Relaxed structures: Pb8Te

Films of Pb8Te with (001) faces were cut to different thicknesses. Each has the bulk's composition, and bare surfaces. The in-plane lattice was held at the bulk's, and all atoms relaxed.

Pb8Te (I4/mmm), relaxed in PBEsol:
{"group": "I4/mmm", "cell": {"a": 10.369, "c": 5.015}, "sites": [["Pb", "8h", 0.1679, 0.1679, 0.5], ["Pb", "8i", 0, 0.3336, 0], ["Te", "2a", 0, 0, 0]]}

The (001) surface of Pb8Te (I4/mmm), 5.0 Å film, relaxed in r2SCAN:
18
Lattice="10.4874 0 0 0 10.4874 0 0 0 15.5072" pbc="T T F"
Pb 5.244 1.654 6.602
Pb 1.814 1.814 6.601
Pb 8.674 1.814 6.601
Pb 1.654 5.244 6.602
Pb 8.833 5.244 6.602
Pb 1.814 8.674 6.601
Pb 8.674 8.674 6.601
Pb 5.244 8.833 6.602
Te 5.244 5.244 7.014
Te 0 0 8.493
Pb 3.589 0 8.905
Pb 6.898 0 8.905
Pb 3.43 3.43 8.906
Pb 7.057 3.43 8.906
Pb 0 3.589 8.905
Pb 0 6.898 8.905
Pb 3.43 7.057 8.906
Pb 7.057 7.057 8.906

The (001) surface of Pb8Te (I4/mmm), 5.0 Å film, relaxed in PBEsol:
18
Lattice="10.3696 0 0 0 10.3696 0 0 0 15.5072" pbc="T T F"
Pb 5.185 1.661 6.612
Pb 1.778 1.778 6.61
Pb 8.591 1.778 6.61
Pb 1.661 5.185 6.612
Pb 8.708 5.185 6.612
Pb 1.778 8.591 6.61
Pb 8.591 8.591 6.61
Pb 5.185 8.708 6.612
Te 5.185 5.185 6.956
Te 0 0 8.551
Pb 3.523 0 8.896
Pb 6.846 0 8.896
Pb 3.406 3.406 8.897
Pb 6.963 3.406 8.897
Pb 0 3.523 8.896
Pb 0 6.846 8.896
Pb 3.406 6.963 8.897
Pb 6.963 6.963 8.897

The (001) surface of Pb8Te (I4/mmm), 7.5 Å film, relaxed in r2SCAN:
27
Lattice="10.4874 0 0 0 10.4874 0 0 0 18.0144" pbc="T T F"
Te 5.244 5.244 5.356
Pb 5.244 2.284 6.417
Pb 2.284 5.244 6.417
Pb 8.204 5.244 6.417
Pb 5.244 8.204 6.417
Pb 1.876 1.876 6.796
Pb 8.611 1.876 6.796
Pb 1.876 8.611 6.796
Pb 8.611 8.611 6.796
Te 0 0 9.007
Pb 3.611 0 9.007
Pb 6.876 0 9.007
Pb 0 3.611 9.007
Pb 3.575 3.575 9.007
Pb 6.913 3.575 9.007
Pb 0 6.876 9.007
Pb 3.575 6.913 9.007
Pb 6.913 6.913 9.007
Pb 1.876 1.876 11.219
Pb 8.611 1.876 11.219
Pb 1.876 8.611 11.219
Pb 8.611 8.611 11.219
Pb 5.244 2.284 11.597
Pb 2.284 5.244 11.597
Pb 8.204 5.244 11.597
Pb 5.244 8.204 11.597
Te 5.244 5.244 12.658

The (001) surface of Pb8Te (I4/mmm), 7.5 Å film, relaxed in PBEsol:
27
Lattice="10.3696 0 0 0 10.3696 0 0 0 18.0144" pbc="T T F"
Te 5.185 5.185 5.584
Pb 5.185 2.177 6.494
Pb 2.177 5.185 6.494
Pb 8.192 5.185 6.494
Pb 5.185 8.192 6.494
Pb 1.809 1.809 6.829
Pb 8.561 1.809 6.829
Pb 1.809 8.561 6.829
Pb 8.561 8.561 6.829
Te 0 0 9.007
Pb 3.595 0 9.007
Pb 6.775 0 9.007
Pb 3.524 3.524 9.007
Pb 6.846 3.524 9.007
Pb 0 3.595 9.007
Pb 0 6.775 9.007
Pb 3.524 6.846 9.007
Pb 6.846 6.846 9.007
Pb 1.809 1.809 11.185
Pb 8.561 1.809 11.185
Pb 1.809 8.561 11.185
Pb 8.561 8.561 11.185
Pb 5.185 2.177 11.52
Pb 2.177 5.185 11.52
Pb 8.192 5.185 11.52
Pb 5.185 8.192 11.52
Te 5.185 5.185 12.43

The (001) surface of Pb8Te (I4/mmm), 10.0 Å film, relaxed in r2SCAN:
36
Lattice="10.4874 0 0 0 10.4874 0 0 0 20.5215" pbc="T T F"
Te 5.244 5.244 6.42
Pb 5.244 1.844 6.539
Pb 1.951 1.951 6.538
Pb 8.536 1.951 6.538
Pb 1.844 5.244 6.539
Pb 8.643 5.244 6.539
Pb 1.951 8.536 6.538
Pb 8.536 8.536 6.538
Pb 5.244 8.643 6.539
Te 0 0 8.153
Pb 3.571 0 8.808
Pb 6.917 0 8.808
Pb 0 3.571 8.808
Pb 0 6.917 8.808
Pb 3.558 3.558 9.015
Pb 6.93 3.558 9.015
Pb 3.558 6.93 9.015
Pb 6.93 6.93 9.015
Pb 1.686 1.686 11.507
Pb 8.801 1.686 11.507
Pb 1.686 8.801 11.507
Pb 8.801 8.801 11.507
Pb 5.244 1.673 11.714
Pb 1.673 5.244 11.714
Pb 8.814 5.244 11.714
Pb 5.244 8.814 11.714
Te 5.244 5.244 12.369
Pb 3.399 0 13.983
Pb 7.088 0 13.983
Pb 3.292 3.292 13.984
Pb 7.195 3.292 13.984
Pb 0 3.399 13.983
Pb 0 7.088 13.983
Pb 3.292 7.195 13.984
Pb 7.195 7.195 13.984
Te 0 0 14.102

The (001) surface of Pb8Te (I4/mmm), 10.0 Å film, relaxed in PBEsol:
36
Lattice="10.3696 0 0 0 10.3696 0 0 0 20.5215" pbc="T T F"
Te 5.185 5.185 6.514
Pb 5.185 1.807 6.624
Pb 1.883 1.883 6.618
Pb 8.487 1.883 6.618
Pb 1.807 5.185 6.624
Pb 8.562 5.185 6.624
Pb 1.883 8.487 6.618
Pb 8.487 8.487 6.618
Pb 5.185 8.562 6.624
Te 0 0 8.407
Pb 3.497 0 8.896
Pb 6.873 0 8.896
Pb 0 3.497 8.896
Pb 0 6.873 8.896
Pb 3.512 3.512 9.054
Pb 6.858 3.512 9.054
Pb 3.512 6.858 9.054
Pb 6.858 6.858 9.054
Pb 1.673 1.673 11.468
Pb 8.697 1.673 11.468
Pb 1.673 8.697 11.468
Pb 8.697 8.697 11.468
Pb 5.185 1.688 11.625
Pb 1.688 5.185 11.625
Pb 8.682 5.185 11.625
Pb 5.185 8.682 11.625
Te 5.185 5.185 12.115
Pb 3.377 0 13.897
Pb 6.992 0 13.897
Pb 3.302 3.302 13.904
Pb 7.067 3.302 13.904
Pb 0 3.377 13.897
Pb 0 6.992 13.897
Pb 3.302 7.067 13.904
Pb 7.067 7.067 13.904
Te 0 0 14.007
